Crystal record: Ba5Cr2BiO10 (I4/mmm)

The starting structure is that of Sr5Ni2BiO10 (I4/mmm), with Ni replaced by Cr, and Sr replaced by Ba.

Method
VASP relaxed the atoms and the lattice in PBE+U, with PBE PAW potentials (O, Cr_pv, Ba_sv_GW, Bi), a 520 eV cutoff, Gaussian smearing of 0.05 eV, U = 3.7 eV on Cr d and 4×4×4 k-points along the computed cell's own vectors. r2SCAN was run once at that geometry, with no U, from the same starting spins. Its potential for Cr has the 3p shell in the core. The spins are collinear and spin–orbit coupling is left out, so no moment has an orbital part. An atom's moment is the part within a sphere round it, so the atoms' moments needn't add up to the cell's. In a test, such moments on V to Ni lay typically 0.2 to 0.4 μB from measured ordered moments. In a test, a search of spin orders like the one below ended with antiparallel spins for three in four known antiferromagnets, and with parallel ones for seven in eight ferromagnets.

Computing times, on virtual CPUs of a shared Intel Xeon server
Method | k-points | Work | Runs | Total CPU time
PBE+U (VASP) | 4×4×4 | 1 cell of 18 atoms, relaxed | 5 | 2.5 h
r2SCAN (VASP) | 4×4×4 | 1 cell of 18 atoms, fixed geometry | 1 | 61 min
A total includes any relaxation, mostly from another method's geometry, and further runs for band edges, spin states, other properties or references, whose cells and meshes can differ.

A machine-learned potential finds that the relaxed structure, once disturbed, distorts and gains about 62 meV per atom or more. In a metal, r2SCAN tends to overstate moments. The PBE+U formation energy is against the pure elements, each relaxed by the same method but with no U on Cr. It includes the fitted corrections of Wang et al. (2021) that the Materials Project uses: −0.687 eV for each O and −1.999 eV for each Cr. In a test on known compounds, such values lay typically 0.05 eV per atom from measured enthalpies, and over 0.18 in one case of ten. It doesn't show whether the crystal is stable against other compounds.

Structure
The crystal is tetragonal, I4/mmm (No. 139), with a = 5.588 Å, c = 18.786 Å. These and the sites are of the conventional cell, and the computed one has 18 atoms.

Element | Site | Position | Spin moment in PBE+U (μB) | Spin moment in r2SCAN (μB)
O | 8f | 1/4, 1/4, 1/4 | −0.06 | −0.01
O | 4e | 0, 0, 0.1409 | −0.03 | −0.01
O | 4e | 0, 0, 0.3771 | −0.02 | −0.01
O | 4c | 0, 1/2, 0 | −0.01 | 0.00
Cr | 4e | 0, 0, 0.2457 | 2.61 | 2.46
Ba | 2a | 0, 0, 0 | 0.00 | 0.00
Ba | 8g | 0, 1/2, 0.1470 | 0.00 | 0.00
Bi | 2b | 0, 0, 1/2 | 0.00 | 0.00

Results
Property | Method and value
Net spin moment of the 18-atom cell | PBE+U gives 5.00 μB, r2SCAN gives 5.00 μB
Formation energy | PBE+U gives −2.577 eV/atom
Volume | PBE+U gives 16.29 Å³ per atom

In PBE+U the state given has parallel spins, and no gap or one of under 0.1 eV. Its spins started with sizes of 4 μB on Cr. The crystal was first relaxed from a start with parallel spins, and one other pattern of signs was then tried at that geometry. The first state is the one given. The other had antiparallel spins that cancel, and lay 14 meV per atom of Cr above it. An order that wasn't tried may lie lower. The relaxation kept the symmetry of the atoms and their starting spins. Any distortions of under 0.02 Å were then averaged out.